TlPtPO6 (P312)

TlPtPO6 was modelled from TlPtAsO6 (P312) by replacing As by P.

How was it computed?
We optimised the atoms and lattice with plane-wave r2SCAN in VASP, keeping the symmetry. We then ran the hybrid HSE06 (VASP) and RPA@r2SCAN (VASP) on the result. For comparison we relaxed it with PBEsol (VASP).

Computing times, on virtual CPUs of a shared Intel Xeon server
Method | k-points | One run
r2SCAN (VASP) | 8×8×7 | not given
r2SCAN (GPAW) | 8×8×7 | 3.8 min on 6 CPUs
PBEsol (VASP) | 8×8×7 | not given
TPSS (VASP) | 8×8×7 | not given
TM (VASP) | 8×8×7 | not given
HSE06 (VASP) | 8×8×8 | not given
RPA@r2SCAN (VASP) | n/a | not given
One run is the wall time to compute the 9-atom cell from scratch, at fixed geometry with those k-points, plus any analysis of its bands, orbitals and charges, which differs between methods. HSE06 (VASP) takes its exact exchange from every second k-point along each axis. The RPA's time for a cell covers about twenty starts of its program, on the primitive cell and several k-meshes, which count as one run.

Spin-orbit coupling is left out of the properties listed below, though the crystal holds Pt and Tl. The formation energy's elemental references include orthorhombic P. The RPA's numerical error is about 5 meV per atom in a crystal with a clear gap and 15 in one without, or at times three times that, so it doesn't resolve smaller differences.

Where are the atoms?
The crystal is trigonal (P312). Its primitive cell in POSCAR format:
TlPtPO6
1.0
4.9523 0 0
-2.4761 4.2888 0
0 0 4.6736
O P Pt Tl
6 1 1 1
Direct
0.39 0.0419 0.2892
0.9581 0.3481 0.2892
0.6519 0.61 0.2892
0.9581 0.61 0.7108
0.6519 0.0419 0.7108
0.39 0.3481 0.7108
0.6667 0.3333 0.5
0.3333 0.6667 0.5
0 0 0

What does the calculation predict?
Property | r2SCAN | HSE06 | PBEsol | RPA@r2SCAN
Band gap (eV) | 0.73 | 1.94 | 0.26 | n/a
Formation energy (eV/atom) | −1.261 | n/a | −1.231 | −1.183
Volume per atom (Å³) | 11.03 | n/a | 11.04 | n/a

In r2SCAN the gap is indirect; the valence edge is mainly O p and Pt d.

What is known of its stability?
At 0 K, the machine-learned potential MACE-MPA-0 finds no imaginary vibration in a supercell of 72 atoms.